Monoclinic Ca6La3Al2GaN3 from first principles

Ca6La3Al2GaN3 was derived from Ca2LaAlN (P4/mmm) by replacing 33.3% of the Al by Ga in an ordered pattern.

The DFT code relaxed the cell in PBEsol, with the DFT code's soft PAW datasets, plane waves to 420 eV, Gaussian smearing of 0.1 eV. A copy was also relaxed with the hybrid HSE06 and the machine-learned potential PET-MAD-S 1.6.

Computing times, on virtual CPUs of a shared AMD EPYC server
Method | k-points | One run
PBEsol | 5×5×4 | 79 s on 1 CPU
r2SCAN | 5×5×4 | 65 s on 1 CPU
HSE06 | 5×5×4 | 1.9 min on 8 CPUs
PET-MAD-S 1.6 | n/a | under 1 s on 1 CPU
One run is the wall time to compute the 15-atom cell from scratch, at fixed geometry with those k-points, plus any analysis of its bands, orbitals and charges, which differs between methods.

HSE06 tends to make a metal's bands too wide and its moments too large, so a GGA is often nearer to measurement. The density of states is a broadened average over interpolated bands, and can be 20% or more from the value at the Fermi level itself. The k-mesh alone can make changes of about 3% in the density of states, so its trend here is hardly resolved.

The crystal is monoclinic (C2/m). Its primitive cell in fractional coordinates:
a, b, c = 6.823, 6.969, 8.482 Å; α, β, γ = 88.15°, 90°, 119.31°
N 0.8333 0.6667 0.8333
N 0.1665 0.3331 0.1672
N 0.5001 0.0002 0.4995
Ga 0.8333 0.6667 0.3333
Al 0.1662 0.3324 0.6681
Al 0.5004 0.0009 0.9986
Ca 0.4985 0.4973 0.9996
Ca 0.8333 0.1667 0.3333
Ca 0.1681 0.8361 0.6671
Ca 0.9987 0.4973 0.9996
Ca 0.3333 0.1667 0.3333
Ca 0.6679 0.8361 0.6671
La 0.9973 0.9945 0.004
La 0.3333 0.6667 0.3333
La 0.6694 0.3388 0.6626

At 0 K, r2SCAN in a DFT program finds no imaginary vibration at the zone centre.

Property | Method and value
Formation energy (eV/atom) | PBEsol gives −0.695, HSE06 gives −0.669, PET-MAD-S 1.6 gives −0.821
Volume per atom (Å³) | PBEsol gives 23.43, HSE06 gives 24.50, PET-MAD-S 1.6 gives 24.17
Bulk modulus (GPa) | PET-MAD-S 1.6 gives 58
Density of states within 0.4 eV of E_F (states/eV per atom) | PBEsol gives 0.80, HSE06 gives 0.59

It has no band gap in PBEsol. It has none in HSE06 either.